Relaxed structures: Zr2InS3

In Zr2InS3 at 0.5 GPa, every In atom was replaced by Al or Ga. Each began in the structure of Zr2InS3, and the atoms and the lattice relaxed at 0.5 GPa within its symmetry.

Zr2InS3 (P-3m1), at 0.5 GPa, relaxed in PBE (GPAW):
{"group": "P-3m1", "cell": {"a": 3.661, "c": 11.196}, "sites": [["In", "1a", 0, 0, 0], ["S", "1b", 0, 0, 0.5], ["S", "2d", "1/3", "2/3", 0.2348], ["Zr", "2d", "1/3", "2/3", 0.6279]]}

Zr2AlS3 (P-3m1), at 0.5 GPa, relaxed in PBE (GPAW):
{"group": "P-3m1", "cell": {"a": 3.674, "c": 9.324}, "sites": [["Al", "1a", 0, 0, 0], ["S", "1b", 0, 0, 0.5], ["S", "2d", "1/3", "2/3", 0.1673], ["Zr", "2d", "1/3", "2/3", 0.6417]]}

Zr2GaS3 (P-3m1), at 0.5 GPa, relaxed in PBE (GPAW):
{"group": "P-3m1", "cell": {"a": 3.717, "c": 9.905}, "sites": [["Ga", "1a", 0, 0, 0], ["S", "1b", 0, 0, 0.5], ["S", "2d", "1/3", "2/3", 0.2025], ["Zr", "2d", "1/3", "2/3", 0.6379]]}
